Relaxed structures: CoSn

Films of CoSn with (10-10) faces were cut to different thicknesses. Each has the bulk's composition, and bare surfaces. The in-plane lattice was held at the bulk's, and all atoms relaxed.

CoSn (P63/mmc), relaxed in r2SCAN:
{"group": "P6_3/mmc", "cell": {"a": 3.855, "c": 5.191}, "sites": [["Co", "2a", 0, 0, 0], ["Sn", "2c", "1/3", "2/3", 0.25]]}

CoSn (P63/mmc), relaxed in PBEsol:
{"group": "P6_3/mmc", "cell": {"a": 3.84, "c": 5.153}, "sites": [["Co", "2a", 0, 0, 0], ["Sn", "2c", "1/3", "2/3", 0.25]]}

The (10-10) surface of CoSn (P63/mmc), 6.7 Å film, relaxed in r2SCAN:
8
Lattice="3.8549 0 0 0 5.1911 0 0 0 18.5427" pbc="T T F"
Sn 0 1.298 6.779
Co 1.927 2.703 7.547
Co 1.927 5.083 7.547
Sn 0 3.893 8.827
Sn 1.927 1.298 9.716
Co 0 0.108 10.996
Co 0 2.488 10.996
Sn 1.927 3.893 11.764

The (10-10) surface of CoSn (P63/mmc), 6.7 Å film, relaxed in PBEsol:
8
Lattice="3.8401 0 0 0 5.1531 0 0 0 18.5427" pbc="T T F"
Sn 0 1.288 6.79
Co 1.92 2.683 7.555
Co 1.92 5.047 7.555
Sn 0 3.865 8.824
Sn 1.92 1.288 9.718
Co 0 0.106 10.988
Co 0 2.47 10.988
Sn 1.92 3.865 11.753

The (10-10) surface of CoSn (P63/mmc), 10.0 Å film, relaxed in r2SCAN:
12
Lattice="3.8549 0 0 0 5.1911 0 0 0 21.8684" pbc="T T F"
Sn 0 1.298 6.783
Co 1.927 2.681 7.549
Co 1.927 5.106 7.549
Sn 0 3.893 8.728
Sn 1.927 1.298 9.758
Co 0 0 10.934
Co 0 2.596 10.934
Sn 1.927 3.893 12.111
Sn 0 1.298 13.141
Co 1.927 0.085 14.32
Co 1.927 2.511 14.32
Sn 0 3.893 15.085

The (10-10) surface of CoSn (P63/mmc), 10.0 Å film, relaxed in PBEsol:
12
Lattice="3.8401 0 0 0 5.1531 0 0 0 21.8684" pbc="T T F"
Sn 0 1.288 6.797
Co 1.92 2.664 7.56
Co 1.92 5.066 7.56
Sn 0 3.865 8.742
Sn 1.92 1.288 9.765
Co 0 0 10.934
Co 0 2.577 10.934
Sn 1.92 3.865 12.103
Sn 0 1.288 13.127
Co 1.92 0.087 14.308
Co 1.92 2.489 14.308
Sn 0 3.865 15.072

The (10-10) surface of CoSn (P63/mmc), 13.3 Å film, relaxed in r2SCAN:
16
Lattice="3.8549 0 0 0 5.1911 0 0 0 25.194" pbc="T T F"
Sn 0 1.298 6.767
Co 1.927 2.694 7.531
Co 1.927 5.092 7.531
Sn 0 3.893 8.759
Sn 1.927 1.298 9.722
Co 0 0.051 10.946
Co 0 2.544 10.946
Sn 1.927 3.893 11.992
Sn 0 1.298 13.202
Co 1.927 2.647 14.248
Co 1.927 5.14 14.248
Sn 0 3.893 15.472
Sn 1.927 1.298 16.435
Co 0 0.099 17.663
Co 0 2.497 17.663
Sn 1.927 3.893 18.427

The (10-10) surface of CoSn (P63/mmc), 13.3 Å film, relaxed in PBEsol:
16
Lattice="3.8401 0 0 0 5.1531 0 0 0 25.194" pbc="T T F"
Sn 0 1.288 6.791
Co 1.92 2.675 7.552
Co 1.92 5.054 7.552
Sn 0 3.865 8.778
Sn 1.92 1.288 9.737
Co 0 0.051 10.953
Co 0 2.525 10.953
Sn 1.92 3.865 11.993
Sn 0 1.288 13.201
Co 1.92 2.628 14.241
Co 1.92 5.102 14.241
Sn 0 3.865 15.457
Sn 1.92 1.288 16.416
Co 0 0.099 17.642
Co 0 2.478 17.642
Sn 1.92 3.865 18.403
